Crystal record: LaAu2Pb2 (I4/mmm)

This crystal was derived from LaAu2Ge2 (I4/mmm) by replacing Ge by Pb.

Method
Our DFT code relaxed the cell in r2SCAN, with our DFT code's soft PAW datasets, plane waves to 500 eV, Gaussian smearing of 0.1 eV. That geometry also served for RPA@r2SCAN (VASP). A copy was also relaxed with the hybrid HSE06 (our DFT code) and PBEsol (our DFT code).

Computing times, on virtual CPUs of a shared AMD EPYC server
Method | k-points | One run
r2SCAN (our DFT code) | 9×9×9 | 60 s on 1 CPU
r2SCAN (GPAW) | 9×9×9 | not given
PBEsol (our DFT code) | 9×9×9 | 29 s on 1 CPU
MS2 (VASP) | 9×9×9 | not given
MS0 (VASP) | 9×9×9 | not given
HSE06 (our DFT code) | 7×7×7 | 55 s on 6 CPUs
HSEsol (our DFT code) | 7×7×7 | 53 s on 6 CPUs
RPA@r2SCAN (VASP) | n/a | not given
One run is the wall time to compute the 5-atom cell from scratch, at fixed geometry with those k-points, plus any analysis of its bands, orbitals and charges, which differs between methods. The RPA's time for a cell covers about twenty starts of its program, on the primitive cell and several k-meshes, which count as one run.

A machine-learned potential finds that this structure, once disturbed, distorts and gains at least 140 meV per atom. The RPA's numerical error is about 5 meV per atom in a crystal with a clear gap and 15 in one without, or at times three times that, so it doesn't resolve smaller differences. HSE06 tends to make a metal's bands too wide and its moments too large, so a GGA is often nearer to measurement. The density of states is a broadened average over interpolated bands, and can be 20% or more from the value at the Fermi level itself.

Structure
The crystal is tetragonal (I4/mmm). Its primitive cell in POSCAR format:
LaAu2Pb2
1.0
-4.879 0 0
0 4.879 0
2.4395 -2.4395 -5.6493
Pb La Au
2 1 2
Direct
0.6288 0.6288 0.2576
0.3712 0.3712 0.7424
0 0 0
0.75 0.25 0.5
0.25 0.75 0.5

Properties
Property | Method and value
Formation energy (eV/atom) | r2SCAN gives −0.402, HSE06 gives −0.393, PBEsol gives −0.310, RPA@r2SCAN gives −0.296
Volume per atom (Å³) | r2SCAN gives 26.90, HSE06 gives 26.66, PBEsol gives 26.11
Density of states at E_F (states/eV per atom) | r2SCAN gives 0.35, HSE06 gives 0.24, PBEsol gives 0.36
Highest phonon at Γ (cm⁻¹) | r2SCAN gives 140, HSE06 gives 142, PBEsol gives 145

It has no band gap in r2SCAN. It has none in HSE06 or HSEsol either.

Stability
At 0 K, r2SCAN finds it unstable, with imaginary vibration at the zone centre (down to 44i cm⁻¹).